Relaxed structures: RhAl3

In RhAl3, every Al atom was replaced by Ti or Ga. Each began in the structure of RhAl3, and the atoms and the lattice relaxed within its symmetry.

RhAl3 (Pm-3m), relaxed in r2SCAN (VASP):
{"group": "Pm-3m", "cell": {"a": 3.842}, "sites": [["Al", "3c", 0, 0.5, 0.5], ["Rh", "1a", 0, 0, 0]]}

RhAl3 (Pm-3m), relaxed in LDA (GPAW):
{"group": "Pm-3m", "cell": {"a": 3.818}, "sites": [["Al", "3c", 0, 0.5, 0.5], ["Rh", "1a", 0, 0, 0]]}

RhAl3 (Pm-3m), relaxed in SCAN (GPAW):
{"group": "Pm-3m", "cell": {"a": 3.839}, "sites": [["Al", "3c", 0, 0.5, 0.5], ["Rh", "1a", 0, 0, 0]]}

RhTi3 (Pm-3m), unstable to distortion according to a learned potential, relaxed in PBEsol (VASP):
{"group": "Pm-3m", "cell": {"a": 3.952}, "sites": [["Rh", "1a", 0, 0, 0], ["Ti", "3c", 0, 0.5, 0.5]]}

RhTi3 (Pm-3m), unstable to distortion according to a learned potential, relaxed in LDA (GPAW):
{"group": "Pm-3m", "cell": {"a": 3.916}, "sites": [["Rh", "1a", 0, 0, 0], ["Ti", "3c", 0, 0.5, 0.5]]}

RhGa3 (Pm-3m), unstable to distortion according to a learned potential, relaxed in PBEsol (VASP):
{"group": "Pm-3m", "cell": {"a": 3.883}, "sites": [["Ga", "3c", 0, 0.5, 0.5], ["Rh", "1a", 0, 0, 0]]}

RhGa3 (Pm-3m), unstable to distortion according to a learned potential, relaxed in LDA (GPAW):
{"group": "Pm-3m", "cell": {"a": 3.859}, "sites": [["Ga", "3c", 0, 0.5, 0.5], ["Rh", "1a", 0, 0, 0]]}

RhGa3 (Pm-3m), unstable to distortion according to a learned potential, relaxed in SCAN (GPAW):
{"group": "Pm-3m", "cell": {"a": 3.87}, "sites": [["Ga", "3c", 0, 0.5, 0.5], ["Rh", "1a", 0, 0, 0]]}

RhTi3 (Pm-3m), held on the lattice of RhAl3, relaxed in r2SCAN (VASP):
{"group": "Pm-3m", "cell": {"a": 3.842}, "sites": [["Rh", "1a", 0, 0, 0], ["Ti", "3c", 0, 0.5, 0.5]]}

RhTi3 (Pm-3m), held on the lattice of RhAl3, relaxed in PBEsol (VASP):
{"group": "Pm-3m", "cell": {"a": 3.842}, "sites": [["Rh", "1a", 0, 0, 0], ["Ti", "3c", 0, 0.5, 0.5]]}

RhTi3 (Pm-3m), held on the lattice of RhAl3, relaxed in LDA (GPAW):
{"group": "Pm-3m", "cell": {"a": 3.818}, "sites": [["Rh", "1a", 0, 0, 0], ["Ti", "3c", 0, 0.5, 0.5]]}
